Trigonal Ba3Sc2NbO9 from first principles

The starting structure is a calculated one from the Alexandria database (agm004673475).

We optimised the atoms and lattice with plane-wave r2SCAN in our DFT code, keeping the symmetry. For comparison we relaxed it with PBEsol (our DFT code), the machine-learned potential MACE-MPA-0 and the hybrid HSE06 (our DFT code).

Computing times, on virtual CPUs of a shared Intel Xeon server
Method | k-points | One run
r2SCAN (our DFT code) | 6×6×4 | 70 s on 1 CPU
r2SCAN (GPAW) | 6×6×4 | not given
PBEsol (our DFT code) | 6×6×4 | 61 s on 1 CPU
v2-sregTM (VASP) | 6×6×4 | not given
r2SCAN (our DFT code, second run) | 6×6×4 | 86 s on 2 CPUs
HSE06 (our DFT code) | 6×6×4 | 84 s on 6 CPUs
MACE-MPA-0 | n/a | 1 s on 1 CPU
One run is the wall time to compute the 15-atom cell from scratch, at fixed geometry with those k-points, plus any analysis of its bands, orbitals and charges, which differs between methods.

HSE06 tends to make a metal's bands too wide and its moments too large, so a GGA is often nearer to measurement. The density of states is a broadened average over interpolated bands, and can be 20% or more from the value at the Fermi level itself.

The crystal is trigonal (P-3m1). Its primitive cell in fractional coordinates:
a, b, c = 5.851, 5.851, 7.19 Å; α, β, γ = 90°, 90°, 120°
O 0.5 0 0
O 0 0.5 0
O 0.5 0.5 0
O 0.1613 0.8387 0.6593
O 0.8387 0.1613 0.3407
O 0.1613 0.3225 0.6593
O 0.8387 0.6775 0.3407
O 0.6775 0.8387 0.6593
O 0.3225 0.1613 0.3407
Sc 0.3333 0.6667 0.8349
Sc 0.6667 0.3333 0.1651
Nb 0 0 0.5
Ba 0 0 0
Ba 0.3333 0.6667 0.3284
Ba 0.6667 0.3333 0.6716

Method | Formation energy (eV/atom) | Bulk modulus (GPa) | Density of states within 0.4 eV of E_F (states/eV per atom) | Shear modulus (GPa)
r2SCAN | −3.302 | n/a | 0.55 | n/a
PBEsol | −3.114 | 145 | 0.55 | 83
MACE-MPA-0 | −3.137 | 126 | n/a | 67
HSE06 | −3.078 | 144 | 0.43 | 78

At 0 K, PBEsol finds no imaginary vibration at the zone centre.